Crystal record: MgCoPdIn (F-43m)

MgCoPdIn was modelled from MgRhPdIn (F-43m) by replacing Rh by Co.

How was it computed?
Structure relaxed by r2SCAN in our DFT code. Also run on that structure: PBEsol+SOC (VASP). Relaxed separately: the hybrid HSE06 (our DFT code) and PBEsol (our DFT code).

Computing times, on virtual CPUs of a shared AMD EPYC server
Method | k-points | One run
r2SCAN (our DFT code) | 11×11×11 | 68 s on 1 CPU
PBEsol (our DFT code) | 11×11×11 | 63 s on 1 CPU
PBEsol+SOC (VASP) | 11×11×11 | not given
r2SCAN (our DFT code, second run) | 11×11×11 | 38 s on 1 CPU
HSE06 (our DFT code) | 9×9×9 | 41 s on 8 CPUs
One run is the wall time to compute the 4-atom cell from scratch, at fixed geometry with those k-points, plus any analysis of its bands, orbitals and charges, which differs between methods.

r2SCAN tends to overstate a metal's moments. HSE06 tends to make a metal's bands too wide and its moments too large, so a GGA is often nearer to measurement. The density of states is a broadened average over interpolated bands, and can be 20% or more from the value at the Fermi level itself. Bulk MgCoPdIn was computed with parallel spins. At its relaxed geometry under PBEsol, one antiparallel start ends about 35 meV per magnetic atom lower, so the moment, gap and stability given are not the ground state's. That test may not hold for r2SCAN, which finds much larger moments.

Where are the atoms?
The crystal is cubic (F-43m). Its primitive cell in POSCAR format:
MgCoPdIn
1.0
0 3.1742 3.1742
3.1742 0 3.1742
3.1742 3.1742 0
Mg Co Pd In
1 1 1 1
Direct
0 0 0
0.75 0.75 0.75
0.25 0.25 0.25
0.5 0.5 0.5

What is known of its stability?
At 0 K, r2SCAN finds no imaginary vibration at the zone centre.

What does the calculation predict?
Property | r2SCAN | HSE06 | PBEsol | PBEsol+SOC
Formation energy (eV/atom) | −0.301 | −0.531 | −0.257 | n/a
Spin moment per atom (μB) | 0.38 | 0.44 | 0.13 | 0.19
Volume per atom (Å³) | 15.99 | 16.50 | 15.15 | n/a
Bulk modulus (GPa) | n/a | 98 | 116 | n/a
Density of states at E_F (states/eV per atom) | 0.43 | 0.29 | 0.56 | 0.60
Shear modulus (GPa) | n/a | 44 | 41 | n/a

It has no band gap in r2SCAN, and the states at the Fermi level are mainly Co d and In p. It has none in HSE06 either.